Relaxed structures: CdMnCl4

Biaxial strain was applied to a sheet of CdMnCl4 in its plane. Positive strain is tensile. Only the atoms relaxed in the strained cells.

A sheet of CdMnCl4, +1.2% biaxial strain in its plane, spin-polarized, relaxed in PBEsol (GPAW):
6
Lattice="6.5438 0 0 0 3.7593 0 0 0 15.8751" pbc="T T F"
Cl 2.105 0 6.541
Cl 5.525 1.88 6.568
Mn 0 0 7.938
Cd 3.272 1.88 7.938
Cl 4.439 0 9.335
Cl 1.018 1.88 9.307

A sheet of CdMnCl4, +2.4% biaxial strain in its plane, spin-polarized, relaxed in PBEsol (GPAW):
6
Lattice="6.6214 0 0 0 3.8038 0 0 0 15.8751" pbc="T T F"
Cl 2.131 0 6.566
Cl 5.591 1.902 6.588
Mn 0 0 7.938
Cd 3.311 1.902 7.938
Cl 4.49 0 9.31
Cl 1.031 1.902 9.287

A sheet of CdMnCl4, +3.6% biaxial strain in its plane, spin-polarized, relaxed in PBEsol (GPAW):
6
Lattice="6.699 0 0 0 3.8484 0 0 0 15.8751" pbc="T T F"
Cl 2.157 0 6.591
Cl 5.656 1.924 6.609
Mn 0 0 7.938
Cd 3.35 1.924 7.938
Cl 4.542 0 9.284
Cl 1.043 1.924 9.266
